Relaxed structures: NdNi2P2

Films of NdNi2P2 with (100) faces were cut to different thicknesses. Each has the bulk's composition, and bare surfaces. The in-plane lattice was held at the bulk's, and all atoms relaxed.

NdNi2P2 (I4/mmm), spin-polarized, relaxed in PBEsol (VASP):
{"group": "I4/mmm", "cell": {"a": 3.865, "c": 9.466}, "sites": [["Nd", "2a", 0, 0, 0], ["Ni", "4d", 0, 0.5, 0.25], ["P", "4e", 0, 0, 0.3747]]}

NdNi2P2 (I4/mmm), spin-polarized, relaxed in r2SCAN (our DFT code):
{"group": "I4/mmm", "cell": {"a": 3.93, "c": 9.476}, "sites": [["Nd", "2a", 0, 0, 0], ["Ni", "4d", 0, 0.5, 0.25], ["P", "4e", 0, 0, 0.3718]]}

The (100) surface of NdNi2P2 (I4/mmm), 3.9 Å film, spin-polarized, relaxed in PBEsol (VASP):
10
Lattice="9.4656 0 0 0 3.8649 0 0 0 14.9301" pbc="T T F"
P 1.185 1.932 6.456
Nd 4.733 1.932 6.466
P 8.28 1.932 6.456
Ni 2.169 0 6.731
Ni 7.297 0 6.731
Ni 2.564 1.932 8.199
Ni 6.902 1.932 8.199
Nd 0 0 8.464
P 3.547 0 8.474
P 5.918 0 8.474

The (100) surface of NdNi2P2 (I4/mmm), 3.9 Å film, spin-polarized, relaxed in r2SCAN (our DFT code):
10
Lattice="9.6339 0 0 0 3.9189 0 0 0 14.9301" pbc="T T F"
Nd 4.817 1.959 6.375
P 1.214 1.959 6.479
P 8.42 1.959 6.479
Ni 2.161 0 6.758
Ni 7.473 0 6.758
Ni 2.656 1.959 8.172
Ni 6.978 1.959 8.172
P 3.603 0 8.451
P 6.031 0 8.451
Nd 0 0 8.555

The (100) surface of NdNi2P2 (I4/mmm), 3.9 Å film, spin-polarized, relaxed in MS-PBEl (VASP):
10
Lattice="9.4357 0 0 0 3.921 0 0 0 14.9301" pbc="T T F"
P 1.171 1.96 6.406
P 8.265 1.96 6.406
Nd 4.718 1.96 6.457
Ni 2.159 0 6.752
Ni 7.277 0 6.752
Ni 2.559 1.96 8.178
Ni 6.877 1.96 8.178
Nd 0 0 8.473
P 3.547 0 8.524
P 5.889 0 8.524
